Relaxed structures from a DFT study of Br on As's site in GaAs (F-43m)

They can include metastable forms, forms that only their symmetry keeps from distorting, and reference structures, such as a clean host or a free molecule. Many lattices were held, and may come from another functional.

A supercell with the defect (31 As, 1 Br and 32 Ga atoms, charge +2), relaxed in r2SCAN:
64
Lattice="0 11.3437 0 -11.3437 0 0 0 0 11.3437" pbc="T T T"
Ga -5.646 0.003 0.002
Ga -2.862 2.837 0.002
Ga 0.001 5.7 0.002
Ga -8.509 8.484 0.002
Br -9.925 1.421 1.418
As -4.254 1.42 1.418
As -7.068 4.278 1.447
As -1.44 4.278 1.389
As -9.926 7.092 1.418
As -4.254 7.092 1.418
As -7.068 9.906 1.389
As -1.441 9.906 1.447
Ga -2.862 0.004 2.835
Ga -5.646 2.836 2.835
Ga -8.51 5.7 2.835
Ga -2.85 5.687 2.848
Ga -5.659 8.497 2.848
Ga 0.001 8.484 2.835
Ga -0.183 3.021 3.019
Ga -8.325 11.162 3.02
As -7.068 1.449 4.276
As -1.44 1.391 4.276
As -9.897 4.278 4.276
As -4.256 4.26 4.258
As -7.086 7.091 4.258
As -1.422 7.093 4.258
As -9.955 9.906 4.276
As -4.253 9.924 4.258
Ga 0.001 0.004 5.698
Ga -8.51 2.837 5.698
Ga -2.85 2.85 5.685
Ga -5.668 5.678 5.676
Ga -0.012 5.687 5.685
Ga -8.496 8.497 5.685
Ga -2.84 8.506 5.676
Ga -5.659 11.334 5.686
As -9.926 1.42 7.09
As -4.254 1.42 7.09
As -7.086 4.26 7.089
As -1.422 4.26 7.091
As -9.926 7.092 7.09
As -4.254 7.092 7.09
As -7.086 9.924 7.091
As -1.423 9.924 7.089
Ga -8.51 0.003 8.482
Ga 0.001 2.837 8.482
Ga -5.659 2.85 8.495
Ga -8.496 5.687 8.495
Ga -2.84 5.678 8.504
Ga -5.668 8.506 8.504
Ga -0.012 8.497 8.495
Ga -2.85 11.334 8.495
As -7.068 1.391 9.904
As -1.44 1.449 9.904
As -9.955 4.278 9.904
As -4.253 4.26 9.922
As -7.086 7.093 9.922
As -1.422 7.091 9.922
As -9.897 9.906 9.904
As -4.256 9.924 9.922
Ga -8.325 3.022 11.16
Ga -0.184 11.162 11.161
Ga -5.659 5.687 11.332
Ga -2.85 8.497 11.332

A supercell with the defect (107 As, 1 Br and 108 Ga atoms, charge +2), relaxed in r2SCAN:
216
Lattice="0 17.0155 0 -17.0155 0 0 0 0 17.0155" pbc="T T T"
Ga -11.304 0.006 0.005
Ga -2.875 2.831 0.005
Ga -17.01 5.712 0.005
Ga -5.676 5.677 -0.001
Ga -2.84 8.512 -0.001
Ga -11.339 11.339 -0.001
Ga -14.185 14.14 0.005
Ga -8.503 14.175 -0.001
Br -15.598 1.418 1.418
As -9.902 1.418 1.418
As -4.278 1.418 1.418
As -12.735 4.28 1.447
As -7.09 4.259 1.418
As -1.445 4.28 1.389
As -15.598 7.114 1.418
As -9.918 7.098 1.422
As -4.262 7.098 1.414
As -12.757 9.926 1.418
As -7.09 9.926 1.418
As -1.423 9.926 1.418
As -15.598 12.737 1.418
As -9.918 12.754 1.414
As -4.262 12.754 1.422
As -12.735 15.571 1.389
As -7.09 15.592 1.418
As -1.445 15.571 1.447
Ga -2.875 0.006 2.83
Ga -11.304 2.831 2.83
Ga -5.685 2.844 2.844
Ga -14.185 5.712 2.83
Ga -8.503 5.677 2.837
Ga -11.339 8.512 2.837
Ga -5.676 8.512 2.84
Ga -0.008 8.521 2.844
Ga -14.172 11.331 2.844
Ga -8.503 11.339 2.84
Ga -2.84 11.339 2.837
Ga -17.01 14.14 2.83
Ga -5.676 14.175 2.837
Ga -8.495 17.008 2.844
Ga -2.861 5.697 2.85
Ga -11.318 14.155 2.85
Ga -0.192 3.028 3.028
Ga -13.988 16.824 3.028
As -12.735 1.447 4.281
As -7.09 1.418 4.259
As -1.445 1.389 4.281
As -15.569 4.28 4.281
As -9.921 4.258 4.258
As -4.261 4.257 4.257
As -12.757 7.095 4.258
As -7.091 7.092 4.256
As -1.421 7.097 4.257
As -15.598 9.926 4.259
As -9.924 9.925 4.256
As -4.256 9.926 4.256
As -12.758 12.754 4.257
As -7.089 12.759 4.256
As -1.423 12.757 4.258
As -15.627 15.571 4.281
As -9.919 15.594 4.257
As -4.259 15.593 4.258
Ga -17.01 0.006 5.711
Ga -5.676 -0.001 5.676
Ga -14.185 2.831 5.711
Ga -8.503 2.837 5.676
Ga -2.861 2.851 5.697
Ga -11.341 5.675 5.675
Ga -5.677 5.679 5.679
Ga -0.014 5.697 5.697
Ga -14.178 8.512 5.676
Ga -8.506 8.509 5.675
Ga -2.843 8.513 5.679
Ga -11.337 11.338 5.679
Ga -5.673 11.343 5.675
Ga -0.001 11.339 5.676
Ga -14.165 14.155 5.697
Ga -8.502 14.173 5.679
Ga -2.839 14.177 5.675
Ga -11.318 17.001 5.697
As -15.598 1.418 7.114
As -9.918 1.422 7.098
As -4.262 1.414 7.098
As -12.757 4.258 7.095
As -7.091 4.256 7.092
As -1.421 4.257 7.097
As -15.594 7.098 7.098
As -9.925 7.09 7.091
As -4.257 7.092 7.093
As -12.76 9.925 7.092
As -7.09 9.926 7.091
As -1.42 9.926 7.092
As -15.602 12.754 7.098
As -9.923 12.759 7.093
As -4.255 12.761 7.091
As -12.758 15.594 7.097
As -7.089 15.595 7.092
As -1.423 15.593 7.095
Ga -2.84 -0.001 8.512
Ga -11.339 2.837 8.512
Ga -5.676 2.84 8.512
Ga -0.008 2.844 8.52
Ga -14.178 5.677 8.512
Ga -8.506 5.675 8.509
Ga -2.843 5.679 8.513
Ga -11.34 8.509 8.509
Ga -5.674 8.51 8.51
Ga -0.004 8.512 8.512
Ga -14.175 11.339 8.512
Ga -8.505 11.342 8.51
Ga -2.839 11.343 8.509
Ga -11.337 14.173 8.513
Ga -5.673 14.176 8.509
Ga -0.001 14.175 8.512
Ga -14.172 17.008 8.52
Ga -8.503 17.011 8.512
As -12.757 1.418 9.926
As -7.09 1.418 9.926
As -1.423 1.418 9.926
As -15.598 4.259 9.926
As -9.924 4.256 9.925
As -4.256 4.256 9.927
As -12.76 7.092 9.925
As -7.09 7.091 9.926
As -1.42 7.092 9.927
As -15.598 9.926 9.926
As -9.924 9.926 9.926
As -4.255 9.926 9.926
As -12.76 12.759 9.927
As -7.09 12.76 9.926
As -1.42 12.759 9.925
As -15.598 15.592 9.926
As -9.924 15.595 9.927
As -4.256 15.595 9.925
Ga -11.339 -0.001 11.339
Ga -14.172 2.844 11.331
Ga -8.503 2.84 11.339
Ga -2.84 2.837 11.339
Ga -11.337 5.679 11.338
Ga -5.673 5.675 11.342
Ga -0.001 5.677 11.339
Ga -14.175 8.512 11.339
Ga -8.505 8.51 11.341
Ga -2.839 8.509 11.342
Ga -11.34 11.343 11.342
Ga -5.674 11.342 11.341
Ga -0.004 11.339 11.339
Ga -14.178 14.175 11.339
Ga -8.506 14.176 11.342
Ga -2.843 14.173 11.338
Ga -5.676 17.011 11.339
Ga -0.008 17.008 11.331
As -15.598 1.418 12.738
As -9.918 1.414 12.754
As -4.262 1.422 12.754
As -12.758 4.257 12.755
As -7.089 4.256 12.76
As -1.423 4.258 12.757
As -15.602 7.098 12.754
As -9.923 7.092 12.759
As -4.255 7.09 12.761
As -12.76 9.926 12.76
As -7.09 9.926 12.76
As -1.42 9.925 12.76
As -15.594 12.754 12.754
As -9.925 12.761 12.761
As -4.257 12.759 12.759
As -12.757 15.593 12.757
As -7.091 15.595 12.76
As -1.421 15.594 12.755
Ga -14.185 0.006 14.14
Ga -17.01 2.831 14.14
Ga -8.503 -0.001 14.175
Ga -5.676 2.837 14.175
Ga -11.318 2.851 14.154
Ga -14.165 5.697 14.154
Ga -8.502 5.679 14.172
Ga -2.839 5.675 14.177
Ga -11.337 8.513 14.172
Ga -5.673 8.509 14.176
Ga -0.001 8.512 14.175
Ga -14.178 11.339 14.175
Ga -8.506 11.343 14.176
Ga -2.843 11.338 14.172
Ga -11.341 14.177 14.177
Ga -5.677 14.173 14.172
Ga -0.014 14.155 14.154
Ga -2.861 17.001 14.154
As -12.735 1.389 15.571
As -7.09 1.418 15.593
As -1.445 1.447 15.571
As -15.627 4.28 15.571
As -9.919 4.257 15.594
As -4.259 4.258 15.593
As -12.758 7.097 15.594
As -7.089 7.092 15.595
As -1.423 7.095 15.593
As -15.598 9.926 15.593
As -9.924 9.926 15.595
As -4.256 9.925 15.595
As -12.757 12.757 15.593
As -7.091 12.759 15.595
As -1.421 12.754 15.594
As -15.569 15.571 15.571
As -9.921 15.593 15.593
As -4.261 15.594 15.594
Ga -13.988 3.028 16.823
Ga -0.192 16.824 16.823
Ga -8.495 2.844 17.008
Ga -11.318 5.697 17.001
Ga -14.172 8.521 17.008
Ga -8.503 8.512 17.011
Ga -5.676 11.339 17.011
Ga -0.008 11.331 17.008
Ga -2.861 14.155 17.001
Ga -5.685 17.008 17.008

A supercell with the defect (31 As, 1 Br and 32 Ga atoms, charge +2), relaxed in HSE06 with r2SCAN's correction to the forces for the k-mesh:
64
Lattice="0 11.3332 0 -11.3332 0 0 0 0 11.3332" pbc="T T T"
Ga -5.64 0.001 0.001
Ga -2.86 2.832 0.002
Ga 0.001 5.693 0.001
Ga -8.501 8.473 0.001
Br -9.917 1.416 1.417
As -4.25 1.417 1.416
As -7.06 4.273 1.446
As -1.439 4.273 1.387
As -9.916 7.084 1.416
As -4.25 7.084 1.416
As -7.06 9.894 1.386
As -1.439 9.894 1.446
Ga -2.86 0.001 2.832
Ga -5.641 2.832 2.833
Ga -8.501 5.693 2.833
Ga -2.847 5.68 2.845
Ga -5.653 8.486 2.845
Ga 0.001 8.473 2.832
Ga -0.183 3.016 3.016
Ga -8.316 11.149 3.018
As -7.06 1.446 4.273
As -1.439 1.388 4.272
As -9.887 4.273 4.273
As -4.251 4.254 4.254
As -7.079 7.083 4.254
As -1.42 7.085 4.253
As -9.946 9.894 4.273
As -4.248 9.913 4.254
Ga 0.001 0.001 5.693
Ga -8.502 2.832 5.693
Ga -2.847 2.845 5.68
Ga -5.663 5.67 5.671
Ga -0.012 5.68 5.68
Ga -8.489 8.486 5.681
Ga -2.837 8.496 5.671
Ga -5.653 11.321 5.681
As -9.916 1.417 7.083
As -4.25 1.417 7.083
As -7.079 4.254 7.082
As -1.42 4.254 7.084
As -9.916 7.084 7.083
As -4.25 7.084 7.083
As -7.079 9.913 7.084
As -1.42 9.913 7.082
Ga -8.501 0.001 8.474
Ga -5.654 2.844 8.487
Ga 0.001 2.832 8.474
Ga -8.489 5.68 8.487
Ga -2.838 5.67 8.496
Ga -5.663 8.495 8.496
Ga -0.012 8.486 8.486
Ga -2.847 11.321 8.486
As -7.06 1.387 9.894
As -1.439 1.447 9.893
As -9.946 4.273 9.894
As -4.249 4.254 9.912
As -7.079 7.084 9.912
As -1.421 7.083 9.912
As -9.886 9.894 9.893
As -4.251 9.913 9.912
Ga -8.316 3.017 11.149
Ga -0.184 11.149 11.15
Ga -5.654 5.68 11.322
Ga -2.847 8.486 11.322

A supercell with the defect (31 As, 1 Br and 32 Ga atoms, charge +2), relaxed in PBEsol with r2SCAN's correction to the forces for the k-mesh:
64
Lattice="0 11.3667 0 -11.3667 0 0 0 0 11.3667" pbc="T T T"
Ga -5.656 0.001 0.001
Ga -2.869 2.841 0.001
Ga 0.001 5.711 0.001
Ga -8.525 8.497 0
Br -9.941 1.426 1.416
As -4.262 1.422 1.42
As -1.443 4.286 1.388
As -9.945 7.105 1.42
As -4.262 7.105 1.421
As -7.081 9.924 1.388
As -7.08 4.286 1.453
As -1.444 9.922 1.454
Ga -2.871 -0.001 2.842
Ga -5.656 2.84 2.841
Ga -8.526 5.711 2.841
Ga -0.001 8.496 2.842
Ga -2.854 5.694 2.853
Ga -5.672 8.513 2.853
Ga -0.176 3.015 3.018
Ga -8.35 11.189 3.019
As -1.444 1.387 4.286
As -7.081 1.454 4.285
As -9.913 4.286 4.285
As -4.263 4.268 4.267
As -7.099 7.104 4.267
As -1.426 7.104 4.268
As -9.979 9.922 4.286
As -4.263 9.941 4.268
Ga -0.001 0 5.713
Ga -8.526 2.841 5.711
Ga -2.853 2.853 5.695
Ga -5.68 5.687 5.688
Ga -0.012 5.694 5.695
Ga -8.513 8.513 5.695
Ga -2.846 8.52 5.688
Ga -5.672 11.355 5.696
As -9.945 1.422 7.103
As -4.262 1.421 7.104
As -7.099 4.268 7.103
As -1.425 4.268 7.104
As -9.946 7.105 7.104
As -4.262 7.104 7.104
As -7.099 9.942 7.105
As -1.426 9.941 7.105
Ga -8.526 0.001 8.498
Ga 0.001 2.84 8.498
Ga -5.672 2.853 8.513
Ga -8.513 5.695 8.513
Ga -2.846 5.687 8.521
Ga -5.68 8.521 8.521
Ga -0.012 8.513 8.514
Ga -2.854 11.355 8.514
As -7.08 1.389 9.922
As -1.443 1.454 9.922
As -9.978 4.286 9.922
As -4.262 4.268 9.941
As -7.099 7.105 9.941
As -1.425 7.104 9.941
As -9.913 9.924 9.922
As -4.263 9.942 9.941
Ga -8.35 3.017 11.192
Ga -0.177 11.189 11.192
Ga -5.672 5.695 11.355
Ga -2.854 8.513 11.355
